Relaxed structures: MgSiAs2

The amount of Cl in MgSiAs2 was varied, by putting it in place of one As atom in cells of 64, 40 and 16 atoms. In each cell the atoms and the lattice relaxed.

Cl substituting for As in MgSiAs2 (I-42d), 3.12% Cl, spin-polarized, relaxed in HSE06 (doubtful: the cell's symmetry or starting geometry may have kept it from a lower structure):
{"group": "C2", "cell": {"a": 24.462, "b": 11.892, "c": 11.818, "beta": 118.33}, "sites": [["As", "2a", 0, 0.4191, 0], ["As", "2a", 0, 0.9174, 0], ["As", "2b", 0, 0.4167, 0.5], ["As", "4c", 0.0006, 0.7022, 0.7527], ["As", "4c", 0.0023, 0.2076, 0.7544], ["As", "4c", 0.1225, 0.9357, 0.3588], ["As", "4c", 0.124, 0.4375, 0.3568], ["As", "4c", 0.1244, 0.1866, 0.1459], ["As", "4c", 0.1252, 0.6866, 0.1452], ["As", "4c", 0.1263, 0.4366, 0.8574], ["As", "4c", 0.128, 0.6832, 0.6496], ["As", "4c", 0.1289, 0.9371, 0.8667], ["As", "4c", 0.1291, 0.1906, 0.6488], ["As", "4c", 0.2471, 0.9528, 0.2512], ["As", "4c", 0.249, 0.4547, 0.2492], ["As", "4c", 0.2494, 0.1657, 0.0012], ["As", "4c", 0.2499, 0.6666, 0.5001], ["Cl", "2b", 0, 0.9778, 0.5], ["Mg", "4c", 0.0621, 0.5638, 0.44], ["Mg", "4c", 0.0633, 0.0618, 0.9401], ["Mg", "4c", 0.0637, 0.5612, 0.94], ["Mg", "4c", 0.0648, 0.0778, 0.4379], ["Mg", "4c", 0.187, 0.3105, 0.0626], ["Mg", "4c", 0.188, 0.811, 0.5646], ["Mg", "4c", 0.1893, 0.3141, 0.5615], ["Mg", "4c", 0.1895, 0.808, 0.0663], ["Si", "4c", 0.0616, 0.8113, 0.1871], ["Si", "4c", 0.0617, 0.3137, 0.187], ["Si", "4c", 0.064, 0.313, 0.6886], ["Si", "4c", 0.0706, 0.804, 0.7087], ["Si", "4c", 0.1855, 0.0611, 0.3143], ["Si", "4c", 0.187, 0.5615, 0.3129], ["Si", "4c", 0.1886, 0.0611, 0.814], ["Si", "4c", 0.1906, 0.5572, 0.8135]]}

Cl substituting for As in MgSiAs2 (I-42d), 3.12% Cl, spin-polarized, relaxed in PBEsol (doubtful: the cell's symmetry or starting geometry may have kept it from a lower structure):
{"group": "C2", "cell": {"a": 24.304, "b": 11.91, "c": 11.833, "beta": 118.64}, "sites": [["As", "2a", 0, 0.4195, 0], ["As", "2a", 0, 0.9177, 0], ["As", "2b", 0, 0.4168, 0.5], ["As", "4c", 0.0007, 0.7023, 0.7526], ["As", "4c", 0.0028, 0.2071, 0.755], ["As", "4c", 0.1223, 0.9353, 0.3592], ["As", "4c", 0.1237, 0.4376, 0.3571], ["As", "4c", 0.1243, 0.1868, 0.1462], ["As", "4c", 0.1252, 0.6867, 0.1447], ["As", "4c", 0.1263, 0.437, 0.8572], ["As", "4c", 0.1274, 0.6841, 0.6487], ["As", "4c", 0.1286, 0.9372, 0.8658], ["As", "4c", 0.1293, 0.1907, 0.6484], ["As", "4c", 0.2465, 0.9524, 0.2505], ["As", "4c", 0.2488, 0.4543, 0.2489], ["As", "4c", 0.2492, 0.1659, 0.0014], ["As", "4c", 0.2497, 0.6666, 0.4999], ["Cl", "2b", 0, 0.9736, 0.5], ["Mg", "4c", 0.062, 0.564, 0.4399], ["Mg", "4c", 0.0637, 0.0616, 0.9409], ["Mg", "4c", 0.0638, 0.5612, 0.9399], ["Mg", "4c", 0.0647, 0.0776, 0.4376], ["Mg", "4c", 0.1866, 0.3106, 0.0621], ["Mg", "4c", 0.1881, 0.8108, 0.5648], ["Mg", "4c", 0.1894, 0.8076, 0.0652], ["Mg", "4c", 0.1896, 0.3142, 0.5615], ["Si", "4c", 0.0614, 0.3136, 0.1872], ["Si", "4c", 0.0616, 0.8112, 0.187], ["Si", "4c", 0.0642, 0.3129, 0.6885], ["Si", "4c", 0.0693, 0.8059, 0.7054], ["Si", "4c", 0.1853, 0.0609, 0.3147], ["Si", "4c", 0.1868, 0.5613, 0.3125], ["Si", "4c", 0.1886, 0.0611, 0.8138], ["Si", "4c", 0.1907, 0.5575, 0.8129]]}

Cl substituting for As in MgSiAs2 (I-42d), 3.12% Cl, spin-polarized, relaxed in r2SCAN (doubtful: the cell's symmetry or starting geometry may have kept it from a lower structure):
{"group": "C2", "cell": {"a": 24.46, "b": 11.885, "c": 11.808, "beta": 118.32}, "sites": [["As", "2a", 0, 0.4195, 0], ["As", "2a", 0, 0.9176, 0], ["As", "2b", 0, 0.4171, 0.5], ["As", "4c", 0.0004, 0.7019, 0.7523], ["As", "4c", 0.0023, 0.2073, 0.7544], ["As", "4c", 0.1224, 0.9358, 0.3591], ["As", "4c", 0.124, 0.4374, 0.3571], ["As", "4c", 0.1244, 0.1865, 0.1454], ["As", "4c", 0.1251, 0.6865, 0.1447], ["As", "4c", 0.1263, 0.4367, 0.8578], ["As", "4c", 0.1279, 0.6833, 0.6492], ["As", "4c", 0.1288, 0.937, 0.8667], ["As", "4c", 0.129, 0.1906, 0.6483], ["As", "4c", 0.247, 0.9525, 0.2512], ["As", "4c", 0.2491, 0.4544, 0.2493], ["As", "4c", 0.2493, 0.166, 0.001], ["As", "4c", 0.2498, 0.6671, 0.5001], ["Cl", "2b", 0, 0.9781, 0.5], ["Mg", "4c", 0.0622, 0.5636, 0.4401], ["Mg", "4c", 0.0632, 0.0617, 0.9399], ["Mg", "4c", 0.0636, 0.5613, 0.9396], ["Mg", "4c", 0.0648, 0.0777, 0.4377], ["Mg", "4c", 0.187, 0.3106, 0.0627], ["Mg", "4c", 0.1878, 0.8112, 0.5645], ["Mg", "4c", 0.1893, 0.314, 0.5615], ["Mg", "4c", 0.1895, 0.8081, 0.0661], ["Si", "4c", 0.0616, 0.3137, 0.187], ["Si", "4c", 0.0616, 0.8113, 0.187], ["Si", "4c", 0.0641, 0.313, 0.6887], ["Si", "4c", 0.0706, 0.8035, 0.7088], ["Si", "4c", 0.1856, 0.0611, 0.3144], ["Si", "4c", 0.187, 0.5615, 0.3128], ["Si", "4c", 0.1885, 0.0611, 0.8138], ["Si", "4c", 0.1907, 0.5572, 0.8135]]}

Cl substituting for As in MgSiAs2 (I-42d), 5% Cl, relaxed in HSE06:
40
Lattice="0.1579 -0.0453 -11.0069 3.0473 8.743 -5.5104 8.8171 -2.8891 -5.6481" pbc="T T T"
Si 9.06 5.75 -19.449
As 10.579 4.596 -18.012
As 7.592 6.936 -18.045
Mg 9.074 2.873 -16.611
Si 6.137 5.697 -16.638
Si 11.597 5.808 -16.277
As 7.312 -1.531 -15.269
As 4.947 7.247 -15.345
As 7.408 4.312 -15.222
Mg 9.518 -0.621 -14.051
Si 6.187 2.82 -13.851
Mg 3.291 5.916 -13.837
Mg 8.717 5.922 -13.644
As 7.759 1.479 -12.699
As 4.708 4.155 -12.545
As 10.356 4.151 -12.538
As 1.662 1.684 -12.379
Mg 6.115 -0.051 -11.385
Si 8.897 2.885 -11.187
Si 3.241 2.951 -11.147
Mg 5.963 5.977 -11.124
As 4.504 1.379 -9.998
As 7.623 4.39 -9.847
As 1.901 4.234 -9.655
As 10.089 1.586 -9.629
As 7.367 -1.386 -9.513
As 4.266 7.261 -9.543
Si 2.883 0.316 -8.653
Mg 5.947 2.895 -8.475
Si 8.811 0.076 -8.315
Si 3.006 5.759 -8.227
As 4.215 -0.975 -6.984
As 7.36 1.325 -6.946
As 4.482 4.457 -6.943
Cl 1.218 1.365 -6.023
Si 5.876 0.028 -5.62
Mg 3.047 8.721 -5.607
Mg 3.073 3.105 -5.218
As 4.685 1.419 -4.13
Mg 2.942 0.027 -2.731

Cl substituting for As in MgSiAs2 (I-42d), 5% Cl, relaxed in PBEsol:
40
Lattice="0.1606 -0.0447 -10.9341 3.0474 8.744 -5.4751 8.8081 -2.8867 -5.6128" pbc="T T T"
Si 9.055 5.737 -19.337
As 10.594 4.599 -17.907
As 7.582 6.916 -17.939
Mg 9.091 2.881 -16.517
Si 6.137 5.677 -16.528
Si 11.571 5.814 -16.15
As 4.956 7.252 -15.256
As 7.307 -1.519 -15.16
As 7.43 4.31 -15.12
Mg 9.53 -0.636 -13.955
Si 6.208 2.808 -13.766
Mg 3.313 5.917 -13.753
Mg 8.691 5.933 -13.524
As 7.8 1.454 -12.654
As 4.73 4.154 -12.472
As 10.344 4.163 -12.454
As 1.656 1.696 -12.284
Mg 6.132 -0.068 -11.371
Mg 11.85 5.844 -11.18
Si 8.885 2.882 -11.123
Si 3.256 2.96 -11.076
Mg 5.942 6 -11.051
As 4.518 1.356 -9.967
As 7.6 4.394 -9.81
As 1.902 4.229 -9.589
As 10.07 1.61 -9.54
As 4.266 7.271 -9.462
As 7.33 -1.369 -9.441
Si 2.878 0.333 -8.612
Mg 5.929 2.896 -8.442
Si 8.788 0.088 -8.252
Si 3.001 5.758 -8.164
As 4.186 -0.951 -6.938
As 7.338 1.346 -6.894
As 4.468 4.434 -6.891
Cl 1.244 1.374 -5.971
Si 5.862 0.033 -5.582
Mg 3.046 3.102 -5.158
As 4.675 1.416 -4.089
Mg 2.935 0.035 -2.686

Cl substituting for As in MgSiAs2 (I-42d), 5% Cl, relaxed in r2SCAN:
40
Lattice="0.1528 -0.0462 -11.0263 3.0393 8.7298 -5.518 8.8043 -2.8873 -5.6544" pbc="T T T"
Si 9.041 5.741 -19.478
As 7.57 6.923 -18.073
As 10.567 4.587 -18.041
Si 6.115 5.68 -16.665
Mg 9.058 2.868 -16.643
Si 11.572 5.788 -16.295
As 4.926 7.231 -15.373
As 7.304 -1.53 -15.291
As 7.397 4.302 -15.249
Mg 9.469 -0.584 -14.041
Si 6.174 2.812 -13.875
Mg 3.283 5.9 -13.857
Mg 8.7 5.912 -13.672
As 7.737 1.469 -12.705
As 4.701 4.151 -12.56
As 10.337 4.15 -12.556
As 1.657 1.674 -12.408
Mg 6.093 -0.06 -11.39
Si 3.232 2.944 -11.166
Si 8.885 2.88 -11.2
Mg 5.954 5.963 -11.136
As 4.494 1.378 -10.009
As 7.607 4.38 -9.855
As 1.887 4.229 -9.674
As 10.084 1.581 -9.644
As 4.263 7.249 -9.559
As 7.358 -1.388 -9.529
Si 2.866 0.313 -8.669
Mg 5.935 2.887 -8.484
Si 8.803 0.077 -8.326
Si 2.995 5.749 -8.242
As 4.207 -0.981 -6.992
As 7.349 1.323 -6.956
As 4.466 4.438 -6.958
Cl 1.226 1.389 -6.04
Si 5.867 0.024 -5.627
Mg 3.042 8.712 -5.612
Mg 3.05 3.078 -5.247
As 4.675 1.419 -4.14
Mg 2.942 0.025 -2.742

Cl substituting for As in MgSiAs2 (I-42d), 12.5% Cl, relaxed in HSE06:
16
Lattice="-2.7282 3.0138 -5.5702 3.1145 -2.7673 -5.6527 -5.9204 -5.8622 0.3494" pbc="T T T"
Mg 0.226 -2.672 -8.243
Si -2.682 0.041 -8.138
Cl -3.739 -4.165 -7.315
As -1.199 -1.101 -6.744
Mg 2.948 -2.696 -5.575
Mg -2.607 -2.821 -5.493
Si -5.685 0.046 -5.409
Si -5.632 -5.6 -5.009
As -4.371 -1.487 -4.15
As -1.17 -4.404 -4.042
As 1.186 -1.498 -4.009
As -7.223 -4.307 -3.731
Si -5.643 -2.913 -2.773
Mg -3.038 -5.692 -2.736
As -1.518 -1.723 -1.264
As -4.512 -4.181 -1.132

Cl substituting for As in MgSiAs2 (I-42d), 12.5% Cl, relaxed in PBEsol:
16
Lattice="-2.7146 3.0194 -5.5482 3.1087 -2.7604 -5.6287 -5.8946 -5.855 0.3597" pbc="T T T"
Mg 0.234 -2.661 -8.209
Si -2.661 0.039 -8.091
Cl -3.745 -4.15 -7.266
As -1.159 -1.081 -6.697
Mg 2.926 -2.665 -5.562
Mg -2.579 -2.822 -5.475
Si -5.661 0.053 -5.383
Si -5.57 -5.561 -4.962
As -4.338 -1.481 -4.137
As -1.164 -4.407 -4.012
As 1.177 -1.492 -3.982
As -7.211 -4.292 -3.73
Si -5.617 -2.913 -2.774
Mg -3.011 -5.693 -2.699
As -1.513 -1.722 -1.258
As -4.505 -4.18 -1.123

Cl substituting for As in MgSiAs2 (I-42d), 12.5% Cl, relaxed in r2SCAN:
16
Lattice="-2.7236 3.0126 -5.5769 3.1024 -2.7611 -5.6535 -5.9151 -5.8667 0.3484" pbc="T T T"
Mg 0.225 -2.674 -8.26
Si -2.681 0.04 -8.144
Cl -3.754 -4.145 -7.316
As -1.202 -1.114 -6.756
Mg 2.934 -2.683 -5.578
Mg -2.614 -2.823 -5.505
Si -5.684 0.052 -5.414
Si -5.63 -5.62 -5.018
As -4.367 -1.488 -4.159
As -1.188 -4.396 -4.042
As 1.19 -1.489 -3.997
As -7.218 -4.304 -3.744
Si -5.632 -2.923 -2.787
Mg -3.02 -5.706 -2.711
As -1.517 -1.717 -1.26
As -4.511 -4.182 -1.134
